Crystal record: SrCaV4O8 (Imm2)

The starting structure is that of BaCaGa4O8 (Imm2), with Ga replaced by V, and Ba replaced by Sr.

Method
VASP relaxed the atoms and the lattice in PBE+U, with PBE PAW potentials (O, Ca_pv, V_pv, Sr_sv), a 520 eV cutoff, Gaussian smearing of 0.05 eV, U = 3.25 eV on V d and 5×5×5 k-points along the computed cell's own vectors. r2SCAN was run once at that geometry, with no U, from the same starting spins. The spins are collinear and spin–orbit coupling is left out, so no moment has an orbital part. An atom's moment is the part within a sphere round it, so the atoms' moments needn't add up to the cell's. In a test, such moments on V to Ni lay typically 0.2 to 0.4 μB from measured ordered moments. In a test, a search of spin orders like the one below ended with antiparallel spins for three in four known antiferromagnets, and with parallel ones for seven in eight ferromagnets.

Computing times, on virtual CPUs of a shared Intel Xeon server
Method | k-points | Work | Runs | Total CPU time
PBE+U (VASP) | 5×5×5 | 1 cell of 14 atoms, relaxed | 7 | 4.1 h
r2SCAN (VASP) | 5×5×5 | 1 cell of 14 atoms, fixed geometry | 1 | 35 min
A total includes any relaxation, mostly from another method's geometry, and further runs for band edges, spin states, other properties or references, whose cells and meshes can differ.

The PBE+U formation energy is against the pure elements, each relaxed by the same method but with no U on V. It includes the fitted corrections of Wang et al. (2021) that the Materials Project uses: −0.687 eV for each O and −1.700 eV for each V. In a test on known compounds, such values lay typically 0.05 eV per atom from measured enthalpies, and over 0.18 in one case of ten. It doesn't show whether the crystal is stable against other compounds.

Structure
The crystal is orthorhombic (Imm2). Its 14-atom cell in fractional coordinates:
a, b, c = 6.875, 6.875, 6.875 Å; α, β, γ = 107.06°, 89.59°, 135.54°
O 0.2499 0.3777 0.4396
O 0.9381 0.8103 0.5604
O 0.5792 0.4044 0.8253
O 0.5792 0.7539 0.1747
O 0.9381 0.3777 0.1277
O 0.2499 0.8103 0.8723
O 0.4318 0.0908 0.341
O 0.7498 0.0908 0.659
Ca 0.9404 0.4404 0.5
V 0.6356 0.1883 0.8843
V 0.304 0.1883 0.5527
V 0.304 0.7513 0.1157
V 0.6356 0.7513 0.4473
Sr 0.984 0.984 0

Spin moments in μB, in the same order of atoms:
PBE+U: −0.01 −0.01 0.00 0.00 −0.01 −0.01 −0.02 −0.02 0.02 1.90 1.90 1.90 1.90 0.01
r2SCAN: −0.01 −0.01 −0.01 −0.01 −0.01 −0.01 −0.02 −0.02 0.03 1.85 1.85 1.85 1.85 0.01

Results
Net spin moment of the 14-atom cell: PBE+U gives 8.00 μB, r2SCAN gives 7.99 μB
Formation energy: PBE+U gives −2.598 eV/atom
Volume: PBE+U gives 14.81 Å³ per atom

In PBE+U the state given has parallel spins, and a gap at the computed k-points. Its spins started with sizes of 3 μB on V. The crystal was first relaxed from a start with parallel spins, and two other patterns of signs were then tried at that geometry. The first state is the one given. The nearest other had antiparallel spins that cancel, and lay 8 meV per atom of V above it. So small a difference leaves the true order open. The relaxation kept the symmetry of the atoms and their starting spins. Any distortions of under 0.02 Å were then averaged out.